Relaxed structures: CaAgSb

In CaAgSb, every Sb atom was replaced by As or Bi. Each began in the structure of CaAgSb, and the atoms and the lattice relaxed within its symmetry.

CaAgSb (P-6m2), relaxed in PBEsol (VASP):
{"group": "P-6m2", "cell": {"a": 4.647, "c": 12.013}, "sites": [["Ag", "1b", 0, 0, 0.5], ["Ag", "2h", "1/3", "2/3", 0.1579], ["Ca", "1e", "2/3", "1/3", 0], ["Ca", "2i", "2/3", "1/3", 0.3356], ["Sb", "1d", "1/3", "2/3", 0.5], ["Sb", "2g", 0, 0, 0.1778]]}

CaAgSb (P-6m2), relaxed in GAM (VASP) (doubtful: it relaxed to a cell whose proportions differ from the given one's by over 8%):
{"group": "P-6m2", "cell": {"a": 4.897, "c": 11.804}, "sites": [["Ag", "1b", 0, 0, 0.5], ["Ag", "2h", "1/3", "2/3", 0.1616], ["Ca", "1e", "2/3", "1/3", 0], ["Ca", "2i", "2/3", "1/3", 0.3362], ["Sb", "1d", "1/3", "2/3", 0.5], ["Sb", "2g", 0, 0, 0.18]]}

CaAgAs (P-6m2), relaxed in r2SCAN (VASP):
{"group": "P-6m2", "cell": {"a": 4.444, "c": 11.86}, "sites": [["Ag", "1b", 0, 0, 0.5], ["Ag", "2h", "1/3", "2/3", 0.1631], ["As", "1d", "1/3", "2/3", 0.5], ["As", "2g", 0, 0, 0.1755], ["Ca", "1e", "2/3", "1/3", 0], ["Ca", "2i", "2/3", "1/3", 0.3354]]}

CaAgAs (P-6m2), relaxed in PBEsol (VASP):
{"group": "P-6m2", "cell": {"a": 4.405, "c": 11.682}, "sites": [["Ag", "1b", 0, 0, 0.5], ["Ag", "2h", "1/3", "2/3", 0.1627], ["As", "1d", "1/3", "2/3", 0.5], ["As", "2g", 0, 0, 0.1767], ["Ca", "1e", "2/3", "1/3", 0], ["Ca", "2i", "2/3", "1/3", 0.3351]]}

CaAgAs (P-6m2), relaxed in GAM (VASP):
{"group": "P-6m2", "cell": {"a": 4.603, "c": 11.865}, "sites": [["Ag", "1b", 0, 0, 0.5], ["Ag", "2h", "1/3", "2/3", 0.165], ["As", "1d", "1/3", "2/3", 0.5], ["As", "2g", 0, 0, 0.1771], ["Ca", "1e", "2/3", "1/3", 0], ["Ca", "2i", "2/3", "1/3", 0.3359]]}

CaAgBi (P-6m2), unstable to distortion according to a learned potential, relaxed in PBEsol (VASP):
{"group": "P-6m2", "cell": {"a": 4.782, "c": 11.882}, "sites": [["Ag", "1b", 0, 0, 0.5], ["Ag", "2h", "1/3", "2/3", 0.1341], ["Bi", "1d", "1/3", "2/3", 0.5], ["Bi", "2g", 0, 0, 0.1846], ["Ca", "1e", "2/3", "1/3", 0], ["Ca", "2i", "2/3", "1/3", 0.3345]]}

CaAgBi (P-6m2), unstable to distortion according to a learned potential, relaxed in GAM (VASP) (doubtful: it relaxed to a cell whose proportions differ from the given one's by over 8%):
{"group": "P-6m2", "cell": {"a": 5.191, "c": 11.196}, "sites": [["Ag", "1b", 0, 0, 0.5], ["Ag", "2h", "1/3", "2/3", 0.1562], ["Bi", "1d", "1/3", "2/3", 0.5], ["Bi", "2g", 0, 0, 0.1847], ["Ca", "1e", "2/3", "1/3", 0], ["Ca", "2i", "2/3", "1/3", 0.3355]]}

CaAgBi (P-6m2), held on the lattice of CaAgSb, relaxed in r2SCAN (VASP):
{"group": "P-6m2", "cell": {"a": 4.688, "c": 12.313}, "sites": [["Ag", "1b", 0, 0, 0.5], ["Ag", "2h", "1/3", "2/3", 0.1351], ["Bi", "1d", "1/3", "2/3", 0.5], ["Bi", "2g", 0, 0, 0.1825], ["Ca", "1e", "2/3", "1/3", 0], ["Ca", "2i", "2/3", "1/3", 0.3347]]}

CaAgBi (P-6m2), held on the lattice of CaAgSb, relaxed in PBEsol (VASP):
{"group": "P-6m2", "cell": {"a": 4.647, "c": 12.012}, "sites": [["Ag", "1b", 0, 0, 0.5], ["Ag", "2h", "1/3", "2/3", 0.1291], ["Bi", "1d", "1/3", "2/3", 0.5], ["Bi", "2g", 0, 0, 0.1855], ["Ca", "1e", "2/3", "1/3", 0], ["Ca", "2i", "2/3", "1/3", 0.334]]}

CaAgBi (P-6m2), held on the lattice of CaAgSb, relaxed in GAM (VASP) (doubtful: it relaxed to a cell whose proportions differ from the given one's by over 8%):
{"group": "P-6m2", "cell": {"a": 4.897, "c": 11.806}, "sites": [["Ag", "1b", 0, 0, 0.5], ["Ag", "2h", "1/3", "2/3", 0.1415], ["Bi", "1d", "1/3", "2/3", 0.5], ["Bi", "2g", 0, 0, 0.1855], ["Ca", "1e", "2/3", "1/3", 0], ["Ca", "2i", "2/3", "1/3", 0.3349]]}
